Computed properties of AgCu3Co2Sn2 (R3m)

This crystal was modelled from AgCu3Ni2Sn2 (R3m; itself made from Cu3Sn by substitution) by replacing Ni by Co.

How was it computed?
Structure relaxed by PBEsol in the program VASP. Relaxed separately: the machine-learned potential MACE-MPA-0.

Computing times, on virtual CPUs of a shared server
Method | k-points | One run
PBEsol (VASP) | 10×10×10 | 4.1 min on 12 CPUs
MACE-MPA-0 | n/a | under 1 s on 1 CPU
One run is the wall time to compute the 8-atom cell from scratch, at fixed geometry with those k-points, plus any analysis of its bands, orbitals and charges, which differs between methods.

A machine-learned potential finds that this structure, once disturbed, distorts and gains at least 64 meV per atom. The density of states is a broadened average over interpolated bands, and can be 20% or more from the value at the Fermi level itself. The spins were started parallel, and another order may lie lower.

Where are the atoms?
Trigonal, R3m (No. 160, hexagonal axes), with a = 4.243 Å, c = 21.589 Å
Co 3a (0, 0, 0.2385), 3a (0, 0, 0.3773)
Cu 3a (0, 0, 0.8803), 3a (0, 0, 0.7529), 3a (0, 0, 0.1226)
Ag 3a (0, 0, 0.6245)
Sn 3a (0, 0, 0.0062), 3a (0, 0, 0.4977)

What does the calculation predict?
Property | Method and value
Formation energy (eV/atom) | PBEsol gives 0.155, MACE-MPA-0 gives 0.193
Spin moment per atom (μB) | PBEsol gives 0.06
Volume per atom (Å³) | PBEsol gives 14.02, MACE-MPA-0 gives 14.75
Density of states at E_F (states/eV per atom) | PBEsol gives 0.59

It has no band gap in PBEsol, and the states at the Fermi level are mainly Co d.

What is known of its stability?
At 0 K, MACE-MPA-0 finds it unstable against strain. In PBEsol it is unstable against its elements.